Relaxed structures: Mg2SnGeN4

In Mg2SnGeN4, every Sn atom was replaced by Zr or Pb. Each began in the structure of Mg2SnGeN4, and the atoms and the lattice relaxed within its symmetry.

Mg2SnGeN4 (Pmn21), relaxed in LDA (VASP):
{"group": "Pmn2_1", "cell": {"a": 6.511, "b": 5.831, "c": 5.307}, "sites": [["Ge", "2a", 0, 0.3331, 0.0055], ["Mg", "4b", 0.249, 0.8348, 0.9997], ["N", "2a", 0, 0.3292, 0.3577], ["N", "2a", 0, 0.6389, 0.8939], ["N", "4b", 0.2346, 0.1741, 0.891], ["Sn", "2a", 0, 0.6548, 0.503]]}

Mg2ZrGeN4 (Pmn21), relaxed in PBEsol (our DFT code):
{"group": "Pmn2_1", "cell": {"a": 6.756, "b": 5.859, "c": 5.182}, "sites": [["Ge", "2a", 0, 0.3265, 0.0032], ["Mg", "4b", 0.2485, 0.8347, 0.9932], ["N", "2a", 0, 0.3273, 0.3644], ["N", "2a", 0, 0.6351, 0.8934], ["N", "4b", 0.2342, 0.1809, 0.9003], ["Zr", "2a", 0, 0.6554, 0.4933]]}

Mg2ZrGeN4 (Pmn21), relaxed in LDA (VASP):
{"group": "Pmn2_1", "cell": {"a": 6.742, "b": 5.822, "c": 5.136}, "sites": [["Ge", "2a", 0, 0.3262, 0.0025], ["Mg", "4b", 0.2485, 0.8349, 0.9928], ["N", "2a", 0, 0.3262, 0.3681], ["N", "2a", 0, 0.6383, 0.8948], ["N", "4b", 0.235, 0.1795, 0.8992], ["Zr", "2a", 0, 0.657, 0.4921]]}

Mg2PbGeN4 (Pmn21), relaxed in PBEsol (our DFT code):
{"group": "Pmn2_1", "cell": {"a": 6.658, "b": 5.895, "c": 5.425}, "sites": [["Ge", "2a", 0, 0.3297, 0.0059], ["Mg", "4b", 0.2486, 0.8341, 0.0007], ["N", "2a", 0, 0.3159, 0.3496], ["N", "2a", 0, 0.6355, 0.9094], ["N", "4b", 0.224, 0.1703, 0.8857], ["Pb", "2a", 0, 0.6548, 0.5037]]}

Mg2PbGeN4 (Pmn21), relaxed in LDA (VASP):
{"group": "Pmn2_1", "cell": {"a": 6.647, "b": 5.862, "c": 5.403}, "sites": [["Ge", "2a", 0, 0.3285, 0.0059], ["Mg", "4b", 0.2485, 0.8347, 0.0009], ["N", "2a", 0, 0.3122, 0.3517], ["N", "2a", 0, 0.6379, 0.9127], ["N", "4b", 0.2238, 0.1681, 0.883], ["Pb", "2a", 0, 0.6559, 0.5034]]}

Mg2PbGeN4 (Pmn21), held on the lattice of Mg2SnGeN4, relaxed in r2SCAN (our DFT code):
{"group": "Pmn2_1", "cell": {"a": 6.532, "b": 5.856, "c": 5.329}, "sites": [["Ge", "2a", 0, 0.3283, 0.0056], ["Mg", "4b", 0.2482, 0.8353, 0.0001], ["N", "2a", 0, 0.3154, 0.3512], ["N", "2a", 0, 0.6341, 0.9119], ["N", "4b", 0.2243, 0.1684, 0.8848], ["Pb", "2a", 0, 0.6546, 0.503]]}

Mg2PbGeN4 (Pmn21), held on the lattice of Mg2SnGeN4, relaxed in PBEsol (our DFT code):
{"group": "Pmn2_1", "cell": {"a": 6.53, "b": 5.868, "c": 5.333}, "sites": [["Ge", "2a", 0, 0.329, 0.0054], ["Mg", "4b", 0.2482, 0.8354, 0.0001], ["N", "2a", 0, 0.3161, 0.3516], ["N", "2a", 0, 0.6345, 0.9111], ["N", "4b", 0.2248, 0.1682, 0.8851], ["Pb", "2a", 0, 0.6543, 0.503]]}

Mg2PbGeN4 (Pmn21), held on the lattice of Mg2SnGeN4, relaxed in LDA (VASP):
{"group": "Pmn2_1", "cell": {"a": 6.511, "b": 5.831, "c": 5.307}, "sites": [["Ge", "2a", 0, 0.3277, 0.0053], ["Mg", "4b", 0.248, 0.836, 0.0002], ["N", "2a", 0, 0.3122, 0.3539], ["N", "2a", 0, 0.637, 0.9149], ["N", "4b", 0.2245, 0.1657, 0.8821], ["Pb", "2a", 0, 0.6554, 0.5028]]}
